Relaxed structures: NiWO4

In NiWO4, one O atom in 16 (next to 1 Ni and 2 W) was replaced by P, Cl or Se. All runs used one cell of 24 atoms, in which the atoms and the lattice relaxed.

P substituting for O (next to 1 Ni and 2 W) in NiWO4 (P2/c), 1 in 16, spin-polarized, not the ground state, relaxed in r2SCAN:
24
Lattice="4.6823 0.1645 -5.1511 -4.4901 -0.1666 -4.9809 -4.378 5.6231 0.0882" pbc="T T T"
O -2.782 3.524 -9.603
W -2.167 1.77 -8.929
Ni -4.142 4.753 -8.81
O -0.971 0.596 -8.194
O -0.491 3.364 -7.79
O -2.881 2.297 -7.306
O -3.133 4.914 -7.073
Ni 0.007 0.724 -6.342
W -2.011 3.793 -6.196
O -0.763 4.933 -5.542
O -1.156 2.139 -5.385
O -5.353 4.811 -5.318
O -3.052 3.539 -4.686
O -3.381 0.595 -4.584
O 1.112 0.801 -4.588
W -2.223 1.742 -3.845
Ni -4.294 4.842 -3.655
O -1.122 0.664 -2.898
O -1.093 3.422 -2.801
P -3.825 2.36 -2.109
O -3.161 5.088 -1.974
W -1.987 3.887 -1.275
Ni -0.07 0.773 -1.217
O -1.293 2.117 -0.408

P substituting for O (next to 1 Ni and 2 W) in NiWO4 (P2/c), 1 in 16, spin-polarized, not the ground state, relaxed in PBEsol (doubtful):
24
Lattice="4.7407 0.2138 -5.176 -4.4372 -0.1636 -4.9042 -4.3518 5.5933 0.1073" pbc="T T T"
O -2.665 3.592 -9.538
W -2.015 1.802 -8.844
Ni -3.957 4.873 -8.785
O -0.823 0.617 -8.078
O -0.45 3.336 -7.793
O -2.799 2.352 -7.259
P 0.904 2.531 -7.271
O -3 4.987 -7.068
Ni 0.096 0.793 -6.334
W -1.952 3.816 -6.155
O -0.675 4.91 -5.477
O -1.044 2.151 -5.366
O -5.202 4.848 -5.324
O -2.996 3.554 -4.653
O -3.317 0.654 -4.581
O 1.2 0.845 -4.612
W -2.104 1.76 -3.838
Ni -4.179 4.841 -3.646
O -1.067 0.614 -2.893
O -1.246 3.276 -2.709
O -3.175 5.052 -1.93
Ni -0.087 0.744 -1.194
W -2.008 3.885 -1.136
O -1.276 2.104 -0.365

P substituting for O (next to 1 Ni and 2 W) in NiWO4 (P2/c), 1 in 16, spin-polarized, not the ground state, relaxed in HSE06:
24
Lattice="4.7614 0.1951 -5.2007 -4.5048 -0.2267 -4.9742 -4.366 5.5993 0.133" pbc="T T T"
O -2.699 3.489 -9.618
W -2.113 1.733 -8.946
Ni -4.057 4.704 -8.792
O -0.907 0.582 -8.218
O -0.405 3.362 -7.752
O -2.794 2.276 -7.343
O -3.01 4.825 -7.076
Ni 0.045 0.716 -6.333
W -1.893 3.74 -6.184
O -0.71 4.921 -5.522
O -1.098 2.122 -5.407
O -5.323 4.74 -5.324
O -2.985 3.509 -4.716
O -3.435 0.549 -4.575
O 1.197 0.82 -4.594
W -2.312 1.714 -3.857
Ni -4.28 4.836 -3.636
O -1.089 0.633 -2.968
O -1.089 3.426 -2.757
P -3.789 2.322 -2.075
O -3.147 5.061 -1.929
W -1.963 3.876 -1.253
Ni -0.146 0.744 -1.249
O -1.31 2.11 -0.382

P substituting for O (next to 1 Ni and 2 W) in NiWO4 (P2/c), 1 in 16, spin-polarized, not the ground state, relaxed in HISS:
24
Lattice="4.7506 0.197 -5.1911 -4.4892 -0.2298 -4.9602 -4.3495 5.5745 0.1358" pbc="T T T"
O -2.68 3.475 -9.591
W -2.102 1.719 -8.921
Ni -4.036 4.683 -8.77
O -0.903 0.578 -8.201
O -0.398 3.342 -7.722
O -2.779 2.265 -7.328
O -2.991 4.8 -7.055
Ni 0.048 0.705 -6.311
W -1.871 3.726 -6.174
O -0.703 4.9 -5.511
O -1.085 2.121 -5.395
O -5.301 4.716 -5.312
O -2.961 3.496 -4.709
O -3.426 0.546 -4.566
O 1.202 0.817 -4.577
W -2.309 1.71 -3.857
Ni -4.263 4.813 -3.627
O -1.078 0.631 -2.969
O -1.097 3.406 -2.737
P -3.774 2.303 -2.063
O -3.136 5.034 -1.919
Ni -0.143 0.753 -1.255
W -1.961 3.86 -1.239
O -1.312 2.099 -0.375

Cl substituting for O (next to 1 Ni and 2 W) in NiWO4 (P2/c), 1 in 16, spin-polarized, not the ground state, relaxed in r2SCAN:
24
Lattice="4.825 0.1138 -5.1039 -4.6038 -0.0804 -4.9056 -4.5935 5.6286 0.0805" pbc="T T T"
Ni -4.333 4.883 -8.772
W -2.188 1.814 -8.696
O -0.995 0.636 -8.008
O -1.16 3.504 -7.83
O -3.159 2.206 -7.132
O -3.363 4.96 -7.006
W -2.112 3.899 -6.266
Ni 0.04 0.7 -6.19
O -0.895 5.01 -5.527
O -1.093 2.167 -5.4
O -5.543 4.875 -5.256
O -5.944 2.101 -5.187
O -3.098 3.469 -4.678
O 1.53 3.599 -4.701
O -3.38 0.702 -4.488
O 1.23 0.755 -4.521
W -2.09 1.835 -3.891
Ni -4.448 4.779 -3.576
O -0.999 0.711 -2.964
O -1.321 3.355 -2.712
Cl -3.676 2.175 -2.113
O -3.359 5.005 -1.884
Ni 0.044 0.926 -1.252
W -2.157 3.881 -1.097

Cl substituting for O (next to 1 Ni and 2 W) in NiWO4 (P2/c), 1 in 16, spin-polarized, not the ground state, relaxed in PBEsol:
24
Lattice="4.7828 0.1241 -5.0785 -4.5622 -0.0784 -4.8797 -4.5472 5.5962 0.0739" pbc="T T T"
W -2.165 1.825 -8.655
Ni -4.287 4.885 -8.742
O -0.972 0.634 -7.966
O -1.132 3.5 -7.808
O -3.133 2.198 -7.076
O -3.346 4.943 -6.986
Ni 0.049 0.699 -6.166
W -2.096 3.87 -6.238
O -0.877 4.987 -5.492
O -1.071 2.167 -5.38
O -5.877 2.082 -5.18
O -5.478 4.863 -5.221
O 1.506 3.591 -4.673
O -3.081 3.466 -4.622
O -3.349 0.702 -4.49
O 1.207 0.755 -4.507
W -2.066 1.838 -3.867
Ni -4.395 4.756 -3.571
O -0.99 0.716 -2.927
O -1.294 3.34 -2.712
Cl -3.652 2.163 -2.102
O -3.337 4.977 -1.898
Ni 0.05 0.894 -1.238
W -2.132 3.853 -1.094

Cl substituting for O (next to 1 Ni and 2 W) in NiWO4 (P2/c), 1 in 16, spin-polarized, not the ground state, relaxed in HSE06:
24
Lattice="4.9776 0.2412 -5.2082 -4.6267 -0.1759 -4.8899 -4.5438 5.52 0.1236" pbc="T T T"
Ni -4.099 4.878 -8.817
W -2.136 1.81 -8.732
O -0.902 0.649 -8.085
O -1.058 3.43 -7.825
O -3.087 2.153 -7.218
O -3.2 4.883 -7.012
Ni 0.1 0.732 -6.261
W -1.908 3.858 -6.275
O -0.714 4.984 -5.566
O -1.07 2.131 -5.451
O -5.458 4.734 -5.286
O -5.963 1.956 -5.132
O 1.748 3.68 -4.761
O -2.963 3.468 -4.698
O 1.351 0.843 -4.611
O -3.414 0.662 -4.488
W -2.125 1.783 -3.913
Ni -4.248 4.788 -3.634
O -0.91 0.664 -3.015
O -1.298 3.252 -2.65
Cl -3.654 2.075 -2.054
O -3.263 4.913 -1.851
Ni 0.001 0.897 -1.28
W -2.046 3.8 -1.077

Cl substituting for O (next to 1 Ni and 2 W) in NiWO4 (P2/c), 1 in 16, spin-polarized, not the ground state, relaxed in HISS:
24
Lattice="4.933 0.2236 -5.176 -4.6103 -0.168 -4.8838 -4.529 5.5048 0.1161" pbc="T T T"
Ni -4.123 4.838 -8.785
W -2.142 1.796 -8.709
O -0.918 0.645 -8.056
O -1.065 3.425 -7.809
O -3.082 2.149 -7.193
O -3.212 4.855 -6.986
W -1.921 3.836 -6.261
Ni 0.08 0.717 -6.231
O -0.743 4.952 -5.545
O -1.077 2.128 -5.44
O -5.461 4.723 -5.272
O -5.94 1.963 -5.13
O -2.97 3.455 -4.683
O 1.715 3.647 -4.738
O 1.335 0.828 -4.58
O -3.412 0.663 -4.485
W -2.133 1.776 -3.905
Ni -4.271 4.748 -3.615
O -0.915 0.668 -2.999
O -1.292 3.254 -2.646
Cl -3.634 2.066 -2.043
O -3.26 4.89 -1.849
Ni 0.011 0.913 -1.282
W -2.048 3.791 -1.083

Se substituting for O (next to 1 Ni and 2 W) in NiWO4 (P2/c), 1 in 16, spin-polarized, not the ground state, relaxed in r2SCAN:
24
Lattice="4.9145 0.1649 -5.1356 -4.674 -0.404 -4.9275 -4.4457 5.5021 0.2441" pbc="T T T"
W -2.362 1.536 -8.643
Ni -4.269 4.451 -8.57
O -0.975 0.468 -8.045
O -1.244 3.167 -7.669
O -3.317 1.71 -7.136
O -3.224 4.708 -6.83
Ni 0.051 0.598 -6.256
W -1.867 3.752 -6.107
W -6.45 3.399 -5.996
O -1.15 1.962 -5.375
O -0.666 4.892 -5.436
O -5.916 1.737 -5.209
O -5.4 4.553 -5.053
O 1.285 0.708 -4.57
O -2.915 3.257 -4.557
O 1.709 3.545 -4.584
O -3.482 0.256 -4.54
W -2.279 1.403 -3.947
Ni -4.069 4.565 -3.488
O -1.034 0.536 -2.979
O -0.87 3.615 -2.585
Se -3.633 2.188 -2.143
O -3.1 4.931 -1.754
Ni 0.041 0.814 -1.283

Se substituting for O (next to 1 Ni and 2 W) in NiWO4 (P2/c), 1 in 16, spin-polarized, not the ground state, relaxed in PBEsol:
24
Lattice="4.846 0.1614 -5.0705 -4.6359 -0.2159 -4.8852 -4.5071 5.4846 0.126" pbc="T T T"
W -2.303 1.722 -8.616
Ni -4.321 4.626 -8.648
O -1.013 0.557 -7.983
O -1.251 3.313 -7.734
O -3.244 2.002 -7.045
O -3.341 4.815 -6.911
Ni 0.007 0.681 -6.183
W -2.033 3.795 -6.158
O -0.792 4.903 -5.458
O -1.148 2.089 -5.356
O -5.922 1.883 -5.176
O -5.415 4.632 -5.117
O -3.031 3.345 -4.578
O 1.617 3.551 -4.641
O -3.385 0.461 -4.478
O 1.201 0.753 -4.532
W -2.161 1.605 -3.832
Ni -4.18 4.631 -3.542
O -0.982 0.599 -2.893
O -1.105 3.361 -2.731
Se -3.756 2.249 -2.14
O -3.162 4.969 -1.842
Ni 0.082 0.853 -1.226
W -1.928 3.766 -1.136

Se substituting for O (next to 1 Ni and 2 W) in NiWO4 (P2/c), 1 in 16, spin-polarized, not the ground state, relaxed in HSE06:
24
Lattice="4.9674 0.1625 -5.1829 -4.6852 -0.4396 -4.9368 -4.4568 5.5089 0.2842" pbc="T T T"
W -2.354 1.498 -8.681
Ni -4.244 4.424 -8.57
O -0.953 0.455 -8.101
O -1.241 3.127 -7.657
O -3.315 1.65 -7.197
O -3.187 4.687 -6.82
Ni 0.074 0.582 -6.299
W -1.832 3.735 -6.113
W -6.446 3.368 -5.977
O -0.63 4.864 -5.455
O -1.159 1.93 -5.393
O -5.943 1.707 -5.216
O -5.396 4.516 -5.039
O 1.32 0.71 -4.597
O -2.87 3.243 -4.563
O 1.767 3.544 -4.597
O -3.477 0.246 -4.547
W -2.281 1.386 -3.968
Ni -4.023 4.534 -3.472
O -1.056 0.541 -2.995
O -0.853 3.648 -2.537
Se -3.635 2.207 -2.165
O -3.089 4.926 -1.71
Ni 0.044 0.811 -1.297

Se substituting for O (next to 1 Ni and 2 W) in NiWO4 (P2/c), 1 in 16, spin-polarized, not the ground state, relaxed in HISS:
24
Lattice="4.9242 0.1617 -5.1386 -4.6718 -0.3925 -4.9194 -4.4573 5.4928 0.2446" pbc="T T T"
W -2.337 1.542 -8.65
Ni -4.276 4.43 -8.564
O -0.974 0.48 -8.062
O -1.241 3.162 -7.66
O -3.279 1.736 -7.153
O -3.219 4.677 -6.818
Ni 0.054 0.591 -6.256
W -1.874 3.726 -6.118
W -6.478 3.407 -5.977
O -0.69 4.852 -5.453
O -1.162 1.96 -5.37
O -5.935 1.755 -5.186
O -5.413 4.541 -5.057
O 1.302 0.723 -4.553
O -2.9 3.251 -4.56
O 1.728 3.537 -4.591
O -3.455 0.295 -4.525
W -2.27 1.424 -3.94
Ni -4.067 4.557 -3.491
O -1.043 0.567 -2.988
O -0.912 3.591 -2.554
Se -3.625 2.191 -2.143
O -3.109 4.92 -1.73
Ni 0.041 0.838 -1.284
